Relaxed structures: WMoO6

In WMoO6, one Mo atom in 4 was replaced by V, Nb or Ta. All runs used one cell of 32 atoms, in which the atoms and the lattice relaxed.

WMoO6 (P4cc), relaxed in r2SCAN+SOC (our DFT code):
{"group": "P4cc", "cell": {"a": 5.178, "c": 8.08}, "sites": [["Mo", "2a", 0, 0, 0.2085], ["O", "2a", 0, 0, 0.4981], ["O", "2b", 0.5, 0.5, 0.0039], ["O", "8d", 0.2008, 0.2986, 0.7501], ["W", "2b", 0.5, 0.5, 0.2893]]}

V substituting for Mo in WMoO6 (P4cc), 1 in 4, relaxed in PBEsol (Quantum ESPRESSO) (doubtful):
{"group": "I4", "cell": {"a": 7.423, "c": 15.855}, "sites": [["Mo", "2a", 0, 0, 0.3547], ["Mo", "2a", 0, 0, 0.6045], ["Mo", "2a", 0, 0, 0.8576], ["O", "2a", 0, 0, 0.0017], ["O", "2a", 0, 0, 0.2476], ["O", "2a", 0, 0, 0.4966], ["O", "2a", 0, 0, 0.7493], ["O", "4b", 0, 0.5, 0.0031], ["O", "4b", 0, 0.5, 0.2538], ["O", "8c", 0.0038, 0.2477, 0.1252], ["O", "8c", 0.0044, 0.248, 0.6246], ["O", "8c", 0.0382, 0.7505, 0.3745], ["O", "8c", 0.0387, 0.7514, 0.8762], ["V", "2a", 0, 0, 0.1039], ["W", "4b", 0, 0.5, 0.1422], ["W", "4b", 0, 0.5, 0.3919]]}

V substituting for Mo in WMoO6 (P4cc), 1 in 4, relaxed in PBE (our DFT code):
{"group": "I4", "cell": {"a": 7.472, "c": 16.523}, "sites": [["Mo", "2a", 0, 0, 0.3539], ["Mo", "2a", 0, 0, 0.6028], ["Mo", "2a", 0, 0, 0.8549], ["O", "2a", 0, 0, 0.005], ["O", "2a", 0, 0, 0.2516], ["O", "2a", 0, 0, 0.4997], ["O", "2a", 0, 0, 0.7517], ["O", "4b", 0, 0.5, 0.2504], ["O", "4b", 0, 0.5, 0.4997], ["O", "8c", 0.0005, 0.2491, 0.1251], ["O", "8c", 0.0005, 0.2484, 0.6244], ["O", "8c", 0.0202, 0.75, 0.3749], ["O", "8c", 0.0203, 0.7509, 0.8755], ["V", "2a", 0, 0, 0.1024], ["W", "4b", 0, 0.5, 0.1447], ["W", "4b", 0, 0.5, 0.3945]]}

V substituting for Mo in WMoO6 (P4cc), 1 in 4, relaxed in r2SCAN+SOC (our DFT code):
{"group": "I4", "cell": {"a": 7.39, "c": 16.185}, "sites": [["Mo", "2a", 0, 0, 0.3535], ["Mo", "2a", 0, 0, 0.6024], ["Mo", "2a", 0, 0, 0.8554], ["O", "2a", 0, 0, 0.0033], ["O", "2a", 0, 0, 0.2496], ["O", "2a", 0, 0, 0.4978], ["O", "2a", 0, 0, 0.7504], ["O", "4b", 0, 0.5, 0.0014], ["O", "4b", 0, 0.5, 0.2521], ["O", "8c", 0.0024, 0.2486, 0.1251], ["O", "8c", 0.0028, 0.2486, 0.6244], ["O", "8c", 0.0365, 0.7498, 0.3748], ["O", "8c", 0.0368, 0.7508, 0.8758], ["V", "2a", 0, 0, 0.1021], ["W", "4b", 0, 0.5, 0.1448], ["W", "4b", 0, 0.5, 0.3944]]}

Nb substituting for Mo in WMoO6 (P4cc), 1 in 4, relaxed in PBEsol (Quantum ESPRESSO) (doubtful):
{"group": "I4", "cell": {"a": 7.534, "c": 15.878}, "sites": [["Mo", "2a", 0, 0, 0.3575], ["Mo", "2a", 0, 0, 0.6086], ["Mo", "2a", 0, 0, 0.8588], ["Nb", "2a", 0, 0, 0.1026], ["O", "2a", 0, 0, 0.2497], ["O", "2a", 0, 0, 0.5003], ["O", "2a", 0, 0, 0.7496], ["O", "2a", 0, 0, 0.9907], ["O", "4b", 0, 0.5, 0.0023], ["O", "4b", 0, 0.5, 0.2543], ["O", "8c", 0.0007, 0.2485, 0.3761], ["O", "8c", 0.0007, 0.2506, 0.8734], ["O", "8c", 0.0015, 0.248, 0.6267], ["O", "8c", 0.0016, 0.2553, 0.124], ["W", "4b", 0, 0.5, 0.143], ["W", "4b", 0, 0.5, 0.3913]]}

Nb substituting for Mo in WMoO6 (P4cc), 1 in 4, relaxed in PBE (our DFT code):
{"group": "I4", "cell": {"a": 7.554, "c": 16.438}, "sites": [["Mo", "2a", 0, 0, 0.3555], ["Mo", "2a", 0, 0, 0.6074], ["Mo", "2a", 0, 0, 0.8577], ["Nb", "2a", 0, 0, 0.0995], ["O", "2a", 0, 0, 0.2519], ["O", "2a", 0, 0, 0.5034], ["O", "2a", 0, 0, 0.753], ["O", "2a", 0, 0, 0.9922], ["O", "4b", 0, 0.5, 0.2519], ["O", "4b", 0, 0.5, 0.4991], ["O", "8c", 0, 0.7489, 0.8736], ["O", "8c", 0, 0.7512, 0.3757], ["O", "8c", 0.0002, 0.7517, 0.6271], ["O", "8c", 0.0002, 0.7436, 0.1236], ["W", "4b", 0, 0.5, 0.1457], ["W", "4b", 0, 0.5, 0.3932]]}

Nb substituting for Mo in WMoO6 (P4cc), 1 in 4, relaxed in r2SCAN+SOC (our DFT code):
{"group": "I4", "cell": {"a": 7.501, "c": 16.155}, "sites": [["Mo", "2a", 0, 0, 0.3555], ["Mo", "2a", 0, 0, 0.607], ["Mo", "2a", 0, 0, 0.8573], ["Nb", "2a", 0, 0, 0.1001], ["O", "2a", 0, 0, 0.2506], ["O", "2a", 0, 0, 0.5017], ["O", "2a", 0, 0, 0.7513], ["O", "2a", 0, 0, 0.9914], ["O", "4b", 0, 0.5, 0.0005], ["O", "4b", 0, 0.5, 0.253], ["O", "8c", 0, 0.249, 0.3758], ["O", "8c", 0, 0.2514, 0.8734], ["O", "8c", 0.0003, 0.2484, 0.6269], ["O", "8c", 0.0003, 0.2566, 0.1239], ["W", "4b", 0, 0.5, 0.1456], ["W", "4b", 0, 0.5, 0.3934]]}

Ta substituting for Mo in WMoO6 (P4cc), 1 in 4, relaxed in PBEsol (Quantum ESPRESSO) (doubtful):
{"group": "I4", "cell": {"a": 7.543, "c": 15.81}, "sites": [["Mo", "2a", 0, 0, 0.3578], ["Mo", "2a", 0, 0, 0.6091], ["Mo", "2a", 0, 0, 0.86], ["O", "2a", 0, 0, 0.2489], ["O", "2a", 0, 0, 0.5001], ["O", "2a", 0, 0, 0.75], ["O", "2a", 0, 0, 0.9901], ["O", "4b", 0, 0.5, 0.0024], ["O", "4b", 0, 0.5, 0.2543], ["O", "8c", 0.0001, 0.248, 0.6267], ["O", "8c", 0.0001, 0.2554, 0.1242], ["O", "8c", 0.0001, 0.7489, 0.8733], ["O", "8c", 0.0001, 0.7517, 0.3759], ["Ta", "2a", 0, 0, 0.1045], ["W", "4b", 0, 0.5, 0.1424], ["W", "4b", 0, 0.5, 0.3907]]}

Ta substituting for Mo in WMoO6 (P4cc), 1 in 4, relaxed in PBE (our DFT code):
{"group": "I4", "cell": {"a": 7.562, "c": 16.33}, "sites": [["Mo", "2a", 0, 0, 0.3555], ["Mo", "2a", 0, 0, 0.6077], ["Mo", "2a", 0, 0, 0.859], ["O", "2a", 0, 0, 0.2509], ["O", "2a", 0, 0, 0.5029], ["O", "2a", 0, 0, 0.7532], ["O", "2a", 0, 0, 0.9913], ["O", "4b", 0, 0.5, 0.252], ["O", "4b", 0, 0.5, 0.4996], ["O", "8c", 0, 0.2561, 0.1239], ["O", "8c", 0, 0.2483, 0.627], ["O", "8c", 0.0001, 0.7514, 0.3755], ["O", "8c", 0.0001, 0.7483, 0.8735], ["Ta", "2a", 0, 0, 0.1008], ["W", "4b", 0, 0.5, 0.145], ["W", "4b", 0, 0.5, 0.3928]]}

Ta substituting for Mo in WMoO6 (P4cc), 1 in 4, relaxed in r2SCAN+SOC (our DFT code):
{"group": "I4", "cell": {"a": 7.506, "c": 16.077}, "sites": [["Mo", "2a", 0, 0, 0.3554], ["Mo", "2a", 0, 0, 0.6073], ["Mo", "2a", 0, 0, 0.8586], ["O", "2a", 0, 0, 0.2496], ["O", "2a", 0, 0, 0.5014], ["O", "2a", 0, 0, 0.7517], ["O", "2a", 0, 0, 0.9908], ["O", "4b", 0, 0.5, 0.0008], ["O", "4b", 0, 0.5, 0.253], ["O", "8c", 0.0006, 0.2484, 0.6268], ["O", "8c", 0.0006, 0.2561, 0.1242], ["O", "8c", 0.001, 0.7481, 0.8734], ["O", "8c", 0.001, 0.7513, 0.3756], ["Ta", "2a", 0, 0, 0.1015], ["W", "4b", 0, 0.5, 0.145], ["W", "4b", 0, 0.5, 0.393]]}
